Relaxed structures: In4N3P

In In4N3P, one P atom in 4 was replaced by S or Se. All runs used one cell of 32 atoms, in which the atoms and the lattice relaxed.

In4N3P (Pm), relaxed in BEEF-vdW (VASP):
{"group": "Pm", "cell": {"a": 6.108, "b": 3.735, "c": 6.53, "beta": 90.4}, "sites": [["In", "1a", 0.4849, 0, 0.3314], ["In", "1a", 0.9817, 0, 0.636], ["In", "1b", 0.5446, 0.5, 0.833], ["In", "1b", 0.9809, 0.5, 0.1968], ["N", "1a", 0.1175, 0, 0.3305], ["N", "1a", 0.6233, 0, 0.6541], ["N", "1b", 0.6167, 0.5, 0.1766], ["P", "1b", 0.1303, 0.5, 0.8415]]}

In4N3P (Pm), relaxed in HSE06 (our DFT code):
{"group": "Pm", "cell": {"a": 5.994, "b": 3.672, "c": 6.42, "beta": 90.52}, "sites": [["In", "1a", 0.4847, 0, 0.3314], ["In", "1a", 0.9806, 0, 0.6344], ["In", "1b", 0.547, 0.5, 0.8333], ["In", "1b", 0.9807, 0.5, 0.1976], ["N", "1a", 0.1176, 0, 0.33], ["N", "1a", 0.6223, 0, 0.6542], ["N", "1b", 0.6165, 0.5, 0.1774], ["P", "1b", 0.1306, 0.5, 0.8417]]}

S substituting for P in In4N3P (Pm), 1 in 4, relaxed in r2SCAN (our DFT code):
32
Lattice="-6.0081 0 -6.4164 6.063 0 -6.4674 -6.0355 -7.3502 0.0255" pbc="T T T"
N -2.265 -1.836 -11.729
N -5.271 -7.33 -10.726
In -3.054 -3.674 -10.739
In -6.143 -3.649 -8.794
In -0.081 -3.649 -8.801
In -0.108 -0.027 -8.82
N -2.25 -7.349 -8.659
N -2.25 -3.677 -8.659
N -8.275 -7.333 -8.628
In -8.773 -5.513 -7.472
In -2.609 -5.513 -7.505
In -2.693 -1.835 -7.494
P 0.831 -1.808 -7.459
In 3.343 -1.84 -7.519
S -5.194 -5.513 -7.432
P -5.205 -1.867 -7.433
N -8.314 -5.513 -5.283
N -2.315 -5.513 -5.308
N -2.292 -1.84 -5.287
In -0.114 -5.513 -5.174
In -0.107 -1.848 -5.166
In -6.153 -5.513 -5.081
In -6.142 -1.827 -5.141
N -5.303 -7.349 -4.309
N -5.303 -3.676 -4.309
In -3.09 -3.675 -4.297
N 0.737 -3.695 -4.309
In -3.081 -0.001 -4.297
In 2.946 0 -4.323
In -0.108 -0.026 -2.359
N -2.266 -3.692 -2.211
P -5.271 -5.513 -1.01

S substituting for P in In4N3P (Pm), 1 in 4, relaxed in PBEsol (our DFT code):
32
Lattice="-5.9875 0 -6.3932 6.0456 0 -6.4472 -6.0165 -7.3225 0.027" pbc="T T T"
N -2.258 -1.829 -11.689
N -5.251 -7.302 -10.689
In -3.043 -3.661 -10.704
In -6.118 -3.636 -8.759
In -0.078 -3.634 -8.772
In -0.101 -0.025 -8.786
N 3.774 0 -8.659
N -8.247 -7.305 -8.599
N -2.243 -3.662 -8.632
In -2.595 -5.492 -7.48
In -2.677 -1.828 -7.469
In 3.34 -1.834 -7.496
In -8.743 -5.492 -7.446
S -5.168 -5.492 -7.4
P -5.181 -1.858 -7.401
P 0.835 -1.803 -7.428
N -8.291 -5.492 -5.264
N -2.31 -5.492 -5.288
N -2.287 -1.833 -5.269
In -0.117 -5.492 -5.155
In -6.135 -5.492 -5.064
In -6.126 -1.818 -5.119
In -0.109 -1.843 -5.146
N -5.284 -3.661 -4.297
In -3.08 -3.661 -4.282
N 0.737 -3.682 -4.296
In -3.072 -0.001 -4.283
N 0.732 0 -4.324
In 2.936 0 -4.309
In -0.107 -0.027 -2.352
N -2.26 -3.679 -2.205
P -5.253 -5.492 -1.002

S substituting for P in In4N3P (Pm), 1 in 4, relaxed in BEEF-vdW (VASP):
32
Lattice="-6.1084 0 -6.5154 6.1552 0 -6.5588 -6.1318 -7.4591 0.0217" pbc="T T T"
N -2.308 -1.863 -11.907
N -5.366 -7.441 -10.888
In -3.11 -3.729 -10.896
In -6.245 -3.696 -8.925
In -0.082 -3.706 -8.921
In -0.113 -0.033 -8.947
N -2.285 -7.458 -8.786
N -8.409 -7.443 -8.76
N -2.285 -3.731 -8.786
In -8.925 -5.594 -7.589
S -5.288 -5.594 -7.551
In -2.667 -5.594 -7.618
In -2.754 -1.863 -7.608
In 3.378 -1.866 -7.63
P 0.838 -1.836 -7.571
P -5.294 -1.894 -7.549
N -8.449 -5.594 -5.368
N -2.35 -5.594 -5.389
N -2.331 -1.866 -5.37
In -0.113 -5.594 -5.258
In -0.111 -1.872 -5.251
In -6.254 -5.594 -5.163
In -6.243 -1.857 -5.229
N -5.393 -7.458 -4.372
N -5.393 -3.731 -4.372
In -3.141 -3.73 -4.363
N 0.742 -3.748 -4.372
In -3.133 -0.001 -4.359
In 2.991 0 -4.384
In -0.106 -0.024 -2.384
N -2.3 -3.746 -2.244
P -5.351 -5.594 -1.03

S substituting for P in In4N3P (Pm), 1 in 4, relaxed in r2SCAN+D3(BJ) (our DFT code):
32
Lattice="-5.9857 0 -6.3921 6.0438 0 -6.4461 -6.0148 -7.3228 0.027" pbc="T T T"
N -2.255 -1.829 -11.687
N -5.249 -7.302 -10.687
In -3.041 -3.661 -10.702
In -6.119 -3.636 -8.76
In -0.079 -3.634 -8.77
In -0.104 -0.025 -8.787
N -8.245 -7.305 -8.596
N -2.242 -7.322 -8.629
N -2.242 -3.662 -8.629
In -2.596 -5.492 -7.478
In -2.679 -1.828 -7.467
In 3.336 -1.833 -7.494
In -8.741 -5.492 -7.443
S -5.17 -5.492 -7.401
P -5.182 -1.861 -7.403
P 0.833 -1.801 -7.43
N -8.286 -5.492 -5.263
N -2.308 -5.492 -5.288
N -2.284 -1.833 -5.268
In -0.114 -5.492 -5.155
In -6.131 -5.492 -5.062
In -6.121 -1.819 -5.12
In -0.106 -1.842 -5.147
N -5.283 -3.662 -4.294
In -3.079 -3.661 -4.282
N 0.737 -3.682 -4.294
In -3.07 0 -4.282
N 0.732 0 -4.321
In 2.936 -0.001 -4.309
In -0.108 -0.028 -2.351
N -2.26 -3.679 -2.204
P -5.252 -5.492 -1.004

S substituting for P in In4N3P (Pm), 1 in 4, relaxed in HSE06 (our DFT code):
32
Lattice="-5.9952 0 -6.4033 6.0494 0 -6.4537 -6.0223 -7.3288 0.0252" pbc="T T T"
N -2.257 -1.832 -11.702
N -5.264 -7.311 -10.702
In -3.045 -3.666 -10.713
In -6.132 -3.639 -8.778
In -0.087 -3.641 -8.789
In -0.11 -0.026 -8.803
N 3.775 -0.003 -8.661
N -8.256 -7.311 -8.61
N -2.247 -3.662 -8.636
In -8.755 -5.497 -7.457
In -2.605 -5.497 -7.493
In -2.691 -1.827 -7.478
In 3.332 -1.838 -7.503
S -5.188 -5.497 -7.418
P -5.198 -1.858 -7.422
P 0.824 -1.807 -7.447
N -8.294 -5.497 -5.269
N -2.303 -5.497 -5.295
N -2.284 -1.833 -5.273
In -0.11 -5.497 -5.165
In -0.106 -1.84 -5.157
In -6.14 -5.497 -5.069
In -6.129 -1.824 -5.132
In -9.095 -7.327 -4.259
N -5.285 -7.328 -4.3
N -5.285 -3.665 -4.3
In -3.077 -3.664 -4.288
N 0.732 -3.682 -4.299
In 2.945 -0.001 -4.313
In -0.114 -0.023 -2.36
N -2.261 -3.682 -2.207
P -5.261 -5.497 -1.012

Se substituting for P in In4N3P (Pm), 1 in 4, relaxed in r2SCAN (our DFT code):
32
Lattice="-6.0219 0 -6.4326 6.0829 0 -6.4894 -6.0524 -7.3692 0.0284" pbc="T T T"
N -2.27 -1.839 -11.766
N -5.283 -7.367 -10.768
In -3.062 -3.675 -10.76
In -6.193 -3.618 -8.854
In -0.141 -0.066 -8.882
In -0.054 -3.647 -8.816
N -8.319 -7.359 -8.654
N -2.226 -3.678 -8.687
N 3.826 -0.007 -8.716
In -8.791 -5.527 -7.488
In -2.525 -5.527 -7.528
P -5.215 -1.883 -7.452
In -2.703 -1.848 -7.516
P 0.837 -1.802 -7.48
In 3.349 -1.837 -7.545
Se -5.184 -5.527 -7.441
N -8.361 -5.527 -5.281
N -2.293 -5.527 -5.314
N -2.301 -1.845 -5.305
In -0.091 -5.527 -5.177
In -6.164 -1.845 -5.165
In -0.112 -1.84 -5.193
In -6.206 -5.527 -5.033
In -3.102 -7.365 -4.319
N -5.319 -3.683 -4.31
In -3.102 -3.689 -4.319
N 0.739 -3.687 -4.335
In -3.093 -0.009 -4.299
N 0.733 -0.002 -4.338
In -0.085 -0.038 -2.355
N -2.298 -3.695 -2.221
P -5.286 -5.527 -1.006

Se substituting for P in In4N3P (Pm), 1 in 4, relaxed in PBEsol (our DFT code):
32
Lattice="-6.0006 0 -6.409 6.0658 0 -6.4697 -6.0332 -7.3409 0.0303" pbc="T T T"
N -2.263 -1.832 -11.726
N -5.262 -7.339 -10.731
In -3.051 -3.661 -10.724
In -6.169 -3.608 -8.819
In -0.048 -3.63 -8.787
In -0.136 -0.063 -8.849
N -2.216 -3.662 -8.661
N 3.817 -0.009 -8.692
N -8.293 -7.33 -8.624
In -8.76 -5.506 -7.461
In -2.505 -5.506 -7.505
In -2.687 -1.84 -7.492
In 3.346 -1.83 -7.522
Se -5.156 -5.506 -7.407
P -5.191 -1.878 -7.419
P 0.842 -1.793 -7.449
N -8.339 -5.506 -5.261
N -2.287 -5.506 -5.296
N -2.296 -1.838 -5.287
In -0.093 -5.506 -5.158
In -0.114 -1.834 -5.174
In -6.148 -1.836 -5.143
In -6.19 -5.506 -5.013
In -3.092 -7.337 -4.305
N -5.3 -3.668 -4.297
In -3.092 -3.675 -4.305
N 0.739 -3.673 -4.322
In -3.084 -0.01 -4.285
N 0.733 -0.002 -4.327
In -0.081 -0.041 -2.347
N -2.293 -3.681 -2.215
P -5.268 -5.506 -0.998

Se substituting for P in In4N3P (Pm), 1 in 4, relaxed in BEEF-vdW (VASP):
32
Lattice="-6.1237 0 -6.5342 6.1767 0 -6.5833 -6.1502 -7.4798 0.0246" pbc="T T T"
N -2.314 -1.868 -11.949
N 0.771 0 -10.96
In -3.119 -3.73 -10.922
In -6.298 -3.665 -8.99
In -0.148 -0.075 -9.014
In -0.054 -3.704 -8.938
N -8.457 -7.472 -8.79
N -2.26 -3.732 -8.818
N 3.89 -0.008 -8.843
In 3.385 -1.863 -7.658
In -8.944 -5.61 -7.609
Se -5.279 -5.61 -7.562
In -2.58 -5.61 -7.646
P -5.306 -1.911 -7.571
In -2.765 -1.877 -7.633
P 0.844 -1.829 -7.595
N -8.499 -5.61 -5.366
N -2.328 -5.61 -5.398
N -2.34 -1.872 -5.39
In -0.091 -5.61 -5.264
In -6.267 -1.876 -5.256
In -0.116 -1.864 -5.28
In -6.31 -5.61 -5.114
In -3.154 -7.476 -4.387
N -5.411 -3.738 -4.373
In -3.154 -3.744 -4.387
N 0.744 -3.74 -4.401
In -3.146 -0.01 -4.363
N 0.739 -0.002 -4.397
In -0.081 -0.036 -2.38
N -2.333 -3.748 -2.256
P -5.366 -5.61 -1.026

Se substituting for P in In4N3P (Pm), 1 in 4, relaxed in r2SCAN+D3(BJ) (our DFT code):
32
Lattice="-5.9992 0 -6.4077 6.0638 0 -6.4678 -6.0315 -7.3413 0.03" pbc="T T T"
N -2.26 -1.832 -11.723
N -5.26 -7.339 -10.728
In -3.05 -3.661 -10.721
In -6.17 -3.607 -8.819
In -0.05 -3.631 -8.785
In -0.138 -0.064 -8.849
N -2.217 -3.663 -8.657
N 3.814 -0.007 -8.687
N -8.291 -7.33 -8.621
In -8.759 -5.506 -7.458
In -2.51 -5.506 -7.501
In -2.689 -1.841 -7.488
P 0.839 -1.793 -7.451
In 3.342 -1.83 -7.518
Se -5.159 -5.506 -7.41
P -5.192 -1.877 -7.421
N -8.333 -5.506 -5.26
N -2.285 -5.506 -5.294
N -2.293 -1.839 -5.285
In -0.09 -5.506 -5.157
In -0.111 -1.834 -5.174
In -6.142 -1.837 -5.144
In -6.185 -5.506 -5.013
In -3.091 -7.337 -4.304
N -5.298 -3.669 -4.295
In -3.091 -3.675 -4.304
N 0.739 -3.673 -4.32
In -3.082 -0.01 -4.284
N 0.733 -0.002 -4.325
In -0.083 -0.039 -2.347
N -2.291 -3.682 -2.213
P -5.268 -5.506 -1

Se substituting for P in In4N3P (Pm), 1 in 4, relaxed in HSE06 (our DFT code):
32
Lattice="-6.0099 0 -6.4207 6.0692 0 -6.4758 -6.0396 -7.3476 0.0275" pbc="T T T"
N -2.263 -1.836 -11.74
N -5.276 -7.346 -10.746
In -3.054 -3.667 -10.735
In -0.143 -0.064 -8.865
In -6.183 -3.61 -8.837
In -0.062 -3.639 -8.806
N -2.224 -3.662 -8.665
N 3.815 -0.012 -8.693
N -8.302 -7.336 -8.639
In -8.776 -5.511 -7.475
In -2.522 -5.511 -7.519
In -2.703 -1.838 -7.502
P 0.829 -1.801 -7.469
In 3.337 -1.836 -7.529
Se -5.178 -5.511 -7.425
P -5.21 -1.873 -7.442
N -8.342 -5.511 -5.267
N -2.281 -5.511 -5.302
N -2.293 -1.838 -5.292
In -0.088 -5.511 -5.171
In -6.151 -1.841 -5.157
In -0.112 -1.832 -5.185
In -6.195 -5.511 -5.019
In -3.089 -7.344 -4.31
N -5.301 -3.672 -4.301
In -3.089 -3.677 -4.31
N 0.734 -3.675 -4.325
In -3.083 -0.007 -4.287
N 0.738 -0.002 -4.329
In -0.092 -0.035 -2.358
N -2.292 -3.685 -2.219
P -5.279 -5.511 -1.011
